Crystal record: MgZrCo2Ni2 (Imm2)

This crystal was derived from MgZrCo4 (F-43m) by making a 1 + 1 superlattice of Co and Ni (001) planes.

Method
We optimised the atoms and lattice with plane-wave PBEsol in VASP, keeping the symmetry. We then ran the hybrid HSE06 (our DFT code) on the result.

Computing times, on virtual CPUs of a shared AMD EPYC server
Method | k-points | One run
PBEsol (VASP) | 11×11×11 | not given
HLE17 (VASP) | 11×11×11 | not given
r2SCAN (our DFT code) | 11×11×11 | 3.7 min on 1 CPU
HSE06 (our DFT code) | 10×10×10 | 3.3 min on 16 CPUs
HISS (our DFT code) | 10×10×10 | 2.3 min on 16 CPUs
PBEsol+DMFT (w2dynamics) | 10×10×10 | not given
One run is the wall time to compute the 6-atom cell from scratch, at fixed geometry with those k-points, plus any analysis of its bands, orbitals and charges, which differs between methods. DMFT's k-points and times are for primitive cells, which can have fewer atoms, and one run covers its bands and all the iterations of its loop.

The anisotropy is the energy with the spins across an axis, as a mean over such directions, less that with them along it. Here that axis is the orthorhombic axis of 6.83 Å. It is the spin-orbit part alone, with no dipolar or shape energy, for a perfectly ordered crystal at 0 K, from the magnetic force theorem on a finer k-mesh than the one listed (in the first method, 18×18×18). In tests on 17 metals, PBEsol gave the measured sign for 16, but came within a factor of two for only 10. HSE06 tends to make a metal's bands too wide and its moments too large, so a GGA is often nearer to measurement. Bulk MgZrCo2Ni2 (1 + 1 superlattice) was computed with parallel spins. At its relaxed geometry under PBEsol, the lower of two antiparallel starts ends within 15 meV per magnetic atom, so the true order is left open.

Structure
The crystal is orthorhombic (Imm2). Its primitive cell in POSCAR format:
MgZrCo2Ni2
1.0
4.7164 0 0
0 4.785 0
2.3582 2.3925 3.4167
Mg Ni Co Zr
1 2 2 1
Direct
0.0015 0.0015 0.9971
0.6262 0.3748 0.7476
0.6262 0.8776 0.7476
0.6253 0.3744 0.2512
0.1235 0.3744 0.2512
0.2474 0.7474 0.5053

Properties
Property | Method and value
Formation energy (eV/atom) | PBEsol gives −0.321
Spin moment per atom (μB) | PBEsol gives 0.25, HSE06 gives 0.69
Volume per atom (Å³) | PBEsol gives 12.85
Magnetocrystalline anisotropy (positive for an easy axis), in meV/atom | PBEsol gives 0.015

It has no band gap in PBEsol, and the states at the Fermi level are mainly Co d and Ni d. It has none in HSE06 or HISS either. The force field EAM disagrees on the volume per atom, giving 13.99 Å³. Dynamical mean-field theory (PBEsol+DMFT in w2dynamics; U = 7.3 eV and J = 0.88 eV on Co d; U = 8.5 eV and J = 0.93 eV on Ni d) describes the paramagnet at 600 K. Such results depend on U and J. The paramagnet is a Fermi liquid. It has a mass enhancement of 1.6 and no large unscreened d moment.

Stability
At 0 K, PBEsol in our DFT code finds no imaginary vibration at the zone centre.